Sr2Al2Si2P3N3 (P1)

This crystal was built from SrAlSiN3 (P21) by replacing 50% of the N by P in an ordered pattern.

Method
The geometry is from r2SCAN (our DFT code, 500 eV cutoff). Single-point runs followed with the hybrid HSE06 (our DFT code). Values from PBEsol (our DFT code) follow a separate relaxation.

Computing times, on virtual CPUs of a shared AMD EPYC server
Method | k-points | One run
r2SCAN (our DFT code) | 5×5×5 | 1.7 min on 1 CPU
PBEsol (our DFT code) | 5×5×5 | 58 s on 1 CPU
TPSS (VASP) | 5×5×5 | not given
r2SCANh (VASP) | 3×3×3 | not given
HSE06 (our DFT code) | 3×3×3 | 55 s on 1 CPU
One run is the wall time to compute the 12-atom cell from scratch, at fixed geometry with those k-points, plus any analysis of its bands, orbitals and charges, which differs between methods.

The formation energy's elemental references include orthorhombic P.

Structure
The crystal is triclinic (P1). Its primitive cell in fractional coordinates:
a, b, c = 6.359, 5.608, 6.86 Å; α, β, γ = 86.79°, 123.73°, 93.54°
N 0.1473 0.6361 0.5874
N 0.8803 0.1349 0.4343
N 0.3832 0.1065 0.8311
P 0.2593 0.0494 0.2865
P 0.7521 0.5215 0.7186
P 0.6118 0.6195 0.1382
Al 0.4261 0.439 0.7883
Al 0.549 0.0213 0.1646
Si 0.1624 0.9645 0.5637
Si 0.8698 0.4491 0.4801
Sr 0.1847 0.5489 0.2251
Sr 0.7738 0.0201 0.7821

Properties
Property | r2SCAN | HSE06 | PBEsol
Band gap (eV) | 1.99 | 2.44 | 1.53
Formation energy (eV/atom) | −1.007 | n/a | −0.912
Volume per atom (Å³) | 16.92 | n/a | 16.75
Mean static permittivity | 13.7 | n/a | 15.1
Bulk modulus (GPa) | n/a | n/a | 106

In r2SCAN the gap is nearly direct; the valence edge is mainly P p. Local-orbital vdW-DF2 in the program SIESTA disagrees on the volume per atom, giving 18.28 Å³.

Stability
At 0 K, r2SCAN finds no imaginary vibration at the zone centre. Its r2SCAN energy of mixing from SrAlSiN3 and SrAlSiP3 in the P21 structure is +92 meV/atom.